Relaxed structures: TaCl3Br

In TaCl3Br, one Br atom in 8 was replaced by S or Se. All runs used one cell of 40 atoms, in which the atoms and the lattice relaxed.

TaCl3Br (Immm), relaxed in r2SCAN+D3(BJ)-ATM:
{"group": "Immm", "cell": {"a": 6.864, "b": 8.164, "c": 9.395}, "sites": [["Br", "4i", 0, 0, 0.2198], ["Cl", "4j", 0, 0.5, 0.3244], ["Cl", "8n", 0.2434, 0.2819, 0], ["Ta", "4e", 0.2201, 0, 0]]}

S substituting for Br in TaCl3Br (Immm), 1 in 8, spin-polarized, relaxed in r2SCAN+D3(BJ):
{"group": "Fmm2", "cell": {"a": 13.804, "b": 16.266, "c": 18.515}, "sites": [["Br", "4a", 0, 0, 0.1052], ["Br", "4a", 0, 0, 0.3876], ["Br", "4a", 0, 0, 0.6108], ["Br", "8b", 0.25, 0.25, 0.1396], ["Br", "8b", 0.25, 0.25, 0.3616], ["Cl", "8c", 0, 0.2489, 0.3392], ["Cl", "8c", 0, 0.2491, 0.6618], ["Cl", "8d", 0.245, 0, 0.5881], ["Cl", "8d", 0.2499, 0, 0.4083], ["Cl", "16e", 0.1208, 0.1412, 0.4971], ["Cl", "16e", 0.1253, 0.1415, 0.0035], ["Cl", "16e", 0.1279, 0.1085, 0.7518], ["Cl", "16e", 0.1286, 0.1086, 0.2494], ["S", "4a", 0, 0, 0.9011], ["Ta", "8d", 0.1087, 0, 0.4997], ["Ta", "8d", 0.1141, 0, 0.9943], ["Ta", "16e", 0.14, 0.2498, 0.7506]]}

S substituting for Br in TaCl3Br (Immm), 1 in 8, spin-polarized, relaxed in rVV10:
{"group": "Fmm2", "cell": {"a": 13.973, "b": 16.246, "c": 18.234}, "sites": [["Br", "4a", 0, 0, 0.1078], ["Br", "4a", 0, 0, 0.385], ["Br", "4a", 0, 0, 0.6146], ["Br", "8b", 0.25, 0.25, 0.1364], ["Br", "8b", 0.25, 0.25, 0.3649], ["Cl", "8c", 0, 0.2486, 0.342], ["Cl", "8c", 0, 0.2488, 0.6589], ["Cl", "8d", 0.2456, 0, 0.5911], ["Cl", "8d", 0.2498, 0, 0.4054], ["Cl", "16e", 0.1205, 0.143, 0.4976], ["Cl", "16e", 0.1248, 0.1433, 0.0031], ["Cl", "16e", 0.128, 0.1067, 0.7522], ["Cl", "16e", 0.1289, 0.1068, 0.2491], ["S", "4a", 0, 0, 0.8977], ["Ta", "8d", 0.1093, 0, 0.5003], ["Ta", "8d", 0.1141, 0, 0.9935], ["Ta", "16e", 0.1396, 0.2498, 0.7506]]}

S substituting for Br in TaCl3Br (Immm), 1 in 8, spin-polarized, relaxed in r2SCAN+D3(BJ)-ATM:
{"group": "Fmm2", "cell": {"a": 13.813, "b": 16.322, "c": 18.63}, "sites": [["Br", "4a", 0, 0, 0.1047], ["Br", "4a", 0, 0, 0.3881], ["Br", "4a", 0, 0, 0.6101], ["Br", "8b", 0.25, 0.25, 0.1402], ["Br", "8b", 0.25, 0.25, 0.361], ["Cl", "8c", 0, 0.249, 0.3386], ["Cl", "8c", 0, 0.2492, 0.6624], ["Cl", "8d", 0.2448, 0, 0.5876], ["Cl", "8d", 0.25, 0, 0.9089], ["Cl", "16e", 0.1209, 0.1408, 0.4969], ["Cl", "16e", 0.1254, 0.1411, 0.0037], ["Cl", "16e", 0.1279, 0.109, 0.7517], ["Cl", "16e", 0.1286, 0.109, 0.2495], ["S", "4a", 0, 0, 0.9018], ["Ta", "8d", 0.1087, 0, 0.4996], ["Ta", "8d", 0.1141, 0, 0.9945], ["Ta", "16e", 0.14, 0.2498, 0.7506]]}

Se substituting for Br in TaCl3Br (Immm), 1 in 8, spin-polarized, relaxed in r2SCAN+D3(BJ):
{"group": "Fmm2", "cell": {"a": 13.826, "b": 16.263, "c": 18.569}, "sites": [["Br", "4a", 0, 0, 0.1047], ["Br", "4a", 0, 0, 0.3885], ["Br", "4a", 0, 0, 0.6113], ["Br", "8b", 0.25, 0.25, 0.1399], ["Br", "8b", 0.25, 0.25, 0.3612], ["Cl", "8c", 0, 0.2491, 0.6621], ["Cl", "8c", 0, 0.2499, 0.3387], ["Cl", "8d", 0.2448, 0, 0.5885], ["Cl", "8d", 0.2486, 0, 0.4093], ["Cl", "16e", 0.1206, 0.1413, 0.4977], ["Cl", "16e", 0.1259, 0.1416, 0.0044], ["Cl", "16e", 0.1283, 0.1086, 0.2496], ["Cl", "16e", 0.1287, 0.1084, 0.7509], ["Se", "4a", 0, 0, 0.8936], ["Ta", "8d", 0.1084, 0, 0.5003], ["Ta", "8d", 0.1153, 0, 0.9948], ["Ta", "16e", 0.14, 0.2499, 0.7505]]}

Se substituting for Br in TaCl3Br (Immm), 1 in 8, spin-polarized, relaxed in rVV10:
{"group": "Fmm2", "cell": {"a": 13.996, "b": 16.243, "c": 18.291}, "sites": [["Br", "4a", 0, 0, 0.1074], ["Br", "4a", 0, 0, 0.3858], ["Br", "4a", 0, 0, 0.6149], ["Br", "8b", 0.25, 0.25, 0.1367], ["Br", "8b", 0.25, 0.25, 0.3645], ["Cl", "8c", 0, 0.2488, 0.6593], ["Cl", "8c", 0, 0.25, 0.8416], ["Cl", "8d", 0.2452, 0, 0.5915], ["Cl", "8d", 0.2485, 0, 0.4064], ["Cl", "16e", 0.1203, 0.143, 0.4981], ["Cl", "16e", 0.1254, 0.1434, 0.0039], ["Cl", "16e", 0.1284, 0.1069, 0.2494], ["Cl", "16e", 0.1292, 0.1066, 0.7511], ["Se", "4a", 0, 0, 0.8898], ["Ta", "8d", 0.109, 0, 0.5009], ["Ta", "8d", 0.1153, 0, 0.9941], ["Ta", "16e", 0.1397, 0.2499, 0.7505]]}

Se substituting for Br in TaCl3Br (Immm), 1 in 8, spin-polarized, relaxed in r2SCAN+D3(BJ)-ATM:
{"group": "Fmm2", "cell": {"a": 13.836, "b": 16.318, "c": 18.685}, "sites": [["Br", "4a", 0, 0, 0.1041], ["Br", "4a", 0, 0, 0.389], ["Br", "4a", 0, 0, 0.6106], ["Br", "8b", 0.25, 0.25, 0.1405], ["Br", "8b", 0.25, 0.25, 0.3606], ["Cl", "8c", 0, 0.2492, 0.6627], ["Cl", "8c", 0, 0.2499, 0.3382], ["Cl", "8d", 0.2446, 0, 0.5879], ["Cl", "8d", 0.2486, 0, 0.4099], ["Cl", "16e", 0.1206, 0.1408, 0.4976], ["Cl", "16e", 0.1261, 0.1411, 0.0044], ["Cl", "16e", 0.1283, 0.109, 0.2497], ["Cl", "16e", 0.1287, 0.1089, 0.7509], ["Se", "4a", 0, 0, 0.8943], ["Ta", "8d", 0.1084, 0, 0.5003], ["Ta", "8d", 0.1153, 0, 0.9948], ["Ta", "16e", 0.14, 0.2499, 0.7505]]}
